Relaxed structures: Ac2SeTeF2

In Ac2SeTeF2, every F atom was replaced by H, Cl or Br. Each began in the structure of Ac2SeTeF2, and the atoms and the lattice relaxed within its symmetry.

Ac2SeTeF2 (P-3m1), relaxed in PBEsol (VASP):
{"group": "P-3m1", "cell": {"a": 4.365, "c": 8.707}, "sites": [["Ac", "2d", "1/3", "2/3", 0.2645], ["F", "2d", "1/3", "2/3", 0.7344], ["Se", "1b", 0, 0, 0.5], ["Te", "1a", 0, 0, 0]]}

Ac2SeTeF2 (P-3m1), relaxed in r2SCAN (VASP):
{"group": "P-3m1", "cell": {"a": 4.416, "c": 8.833}, "sites": [["Ac", "2d", "1/3", "2/3", 0.2645], ["F", "2d", "1/3", "2/3", 0.734], ["Se", "1b", 0, 0, 0.5], ["Te", "1a", 0, 0, 0]]}

Ac2SeTeF2 (P-3m1), relaxed in r2SCAN+rVV10 (VASP):
{"group": "P-3m1", "cell": {"a": 4.401, "c": 8.785}, "sites": [["Ac", "2d", "1/3", "2/3", 0.2646], ["F", "2d", "1/3", "2/3", 0.7339], ["Se", "1b", 0, 0, 0.5], ["Te", "1a", 0, 0, 0]]}

Ac2SeTeF2 (P-3m1), relaxed in M06-SX (VASP):
{"group": "P-3m1", "cell": {"a": 4.438, "c": 8.833}, "sites": [["Ac", "2d", "1/3", "2/3", 0.2645], ["F", "2d", "1/3", "2/3", 0.7339], ["Se", "1b", 0, 0, 0.5], ["Te", "1a", 0, 0, 0]]}

Ac2SeTeH2 (P-3m1), relaxed in PBEsol (VASP):
{"group": "P-3m1", "cell": {"a": 4.3, "c": 8.513}, "sites": [["Ac", "2d", "1/3", "2/3", 0.2646], ["H", "2d", "1/3", "2/3", 0.7379], ["Se", "1b", 0, 0, 0.5], ["Te", "1a", 0, 0, 0]]}

Ac2SeTeH2 (P-3m1), relaxed in r2SCAN (VASP):
{"group": "P-3m1", "cell": {"a": 4.358, "c": 8.688}, "sites": [["Ac", "2d", "1/3", "2/3", 0.2645], ["H", "2d", "1/3", "2/3", 0.7368], ["Se", "1b", 0, 0, 0.5], ["Te", "1a", 0, 0, 0]]}

Ac2SeTeH2 (P-3m1), relaxed in M06-SX (VASP):
{"group": "P-3m1", "cell": {"a": 4.387, "c": 8.689}, "sites": [["Ac", "2d", "1/3", "2/3", 0.2644], ["H", "2d", "1/3", "2/3", 0.7372], ["Se", "1b", 0, 0, 0.5], ["Te", "1a", 0, 0, 0]]}

Ac2SeTeCl2 (P-3m1), unstable to distortion according to a learned potential, relaxed in PBEsol (VASP):
{"group": "P-3m1", "cell": {"a": 5.002, "c": 7.818}, "sites": [["Ac", "2d", "1/3", "2/3", 0.2787], ["Cl", "2d", "1/3", "2/3", 0.7013], ["Se", "1b", 0, 0, 0.5], ["Te", "1a", 0, 0, 0]]}

Ac2SeTeCl2 (P-3m1), unstable to distortion according to a learned potential, relaxed in r2SCAN (VASP):
{"group": "P-3m1", "cell": {"a": 5.049, "c": 8.103}, "sites": [["Ac", "2d", "1/3", "2/3", 0.2762], ["Cl", "2d", "1/3", "2/3", 0.707], ["Se", "1b", 0, 0, 0.5], ["Te", "1a", 0, 0, 0]]}

Ac2SeTeCl2 (P-3m1), unstable to distortion according to a learned potential, relaxed in M06-SX (VASP):
{"group": "P-3m1", "cell": {"a": 5.094, "c": 8.041}, "sites": [["Ac", "2d", "1/3", "2/3", 0.2773], ["Cl", "2d", "1/3", "2/3", 0.7055], ["Se", "1b", 0, 0, 0.5], ["Te", "1a", 0, 0, 0]]}

Ac2SeTeBr2 (P-3m1), unstable to distortion according to a learned potential, relaxed in PBEsol (VASP):
{"group": "P-3m1", "cell": {"a": 5.202, "c": 7.76}, "sites": [["Ac", "2d", "1/3", "2/3", 0.2775], ["Br", "2d", "1/3", "2/3", 0.7014], ["Se", "1b", 0, 0, 0.5], ["Te", "1a", 0, 0, 0]]}

Ac2SeTeBr2 (P-3m1), unstable to distortion according to a learned potential, relaxed in r2SCAN (VASP):
{"group": "P-3m1", "cell": {"a": 5.263, "c": 8.008}, "sites": [["Ac", "2d", "1/3", "2/3", 0.2778], ["Br", "2d", "1/3", "2/3", 0.7013], ["Se", "1b", 0, 0, 0.5], ["Te", "1a", 0, 0, 0]]}

Ac2SeTeBr2 (P-3m1), unstable to distortion according to a learned potential, relaxed in r2SCAN+rVV10 (VASP):
{"group": "P-3m1", "cell": {"a": 5.248, "c": 7.921}, "sites": [["Ac", "2d", "1/3", "2/3", 0.277], ["Br", "2d", "1/3", "2/3", 0.7022], ["Se", "1b", 0, 0, 0.5], ["Te", "1a", 0, 0, 0]]}

Ac2SeTeBr2 (P-3m1), unstable to distortion according to a learned potential, relaxed in M06-SX (VASP):
{"group": "P-3m1", "cell": {"a": 5.297, "c": 7.97}, "sites": [["Ac", "2d", "1/3", "2/3", 0.2772], ["Br", "2d", "1/3", "2/3", 0.7035], ["Se", "1b", 0, 0, 0.5], ["Te", "1a", 0, 0, 0]]}

Ac2SeTeH2 (P-3m1), held on the lattice of Ac2SeTeF2, relaxed in HSE06 (VASP):
{"group": "P-3m1", "cell": {"a": 4.403, "c": 8.813}, "sites": [["Ac", "2d", "1/3", "2/3", 0.2642], ["H", "2d", "1/3", "2/3", 0.7375], ["Se", "1b", 0, 0, 0.5], ["Te", "1a", 0, 0, 0]]}

Ac2SeTeH2 (P-3m1), held on the lattice of Ac2SeTeF2, relaxed in PBEsol (VASP):
{"group": "P-3m1", "cell": {"a": 4.365, "c": 8.707}, "sites": [["Ac", "2d", "1/3", "2/3", 0.2644], ["H", "2d", "1/3", "2/3", 0.7379], ["Se", "1b", 0, 0, 0.5], ["Te", "1a", 0, 0, 0]]}

Ac2SeTeH2 (P-3m1), held on the lattice of Ac2SeTeF2, relaxed in r2SCAN (VASP):
{"group": "P-3m1", "cell": {"a": 4.416, "c": 8.833}, "sites": [["Ac", "2d", "1/3", "2/3", 0.2644], ["H", "2d", "1/3", "2/3", 0.7367], ["Se", "1b", 0, 0, 0.5], ["Te", "1a", 0, 0, 0]]}

Ac2SeTeH2 (P-3m1), held on the lattice of Ac2SeTeF2, relaxed in M06-SX (VASP):
{"group": "P-3m1", "cell": {"a": 4.438, "c": 8.835}, "sites": [["Ac", "2d", "1/3", "2/3", 0.2643], ["H", "2d", "1/3", "2/3", 0.7373], ["Se", "1b", 0, 0, 0.5], ["Te", "1a", 0, 0, 0]]}
